Relaxed structures: Cu

In pure Cu, a fraction x of the Cu atoms was replaced by Co. Every composition used one cell of 4 atoms, and the atoms and the lattice relaxed.

CoCu (P4/mmm), spin-polarized, relaxed in PBEsol (GPAW):
{"group": "P4/mmm", "cell": {"a": 2.436, "c": 3.706}, "sites": [["Co", "1a", 0, 0, 0], ["Cu", "1d", 0.5, 0.5, 0.5]]}
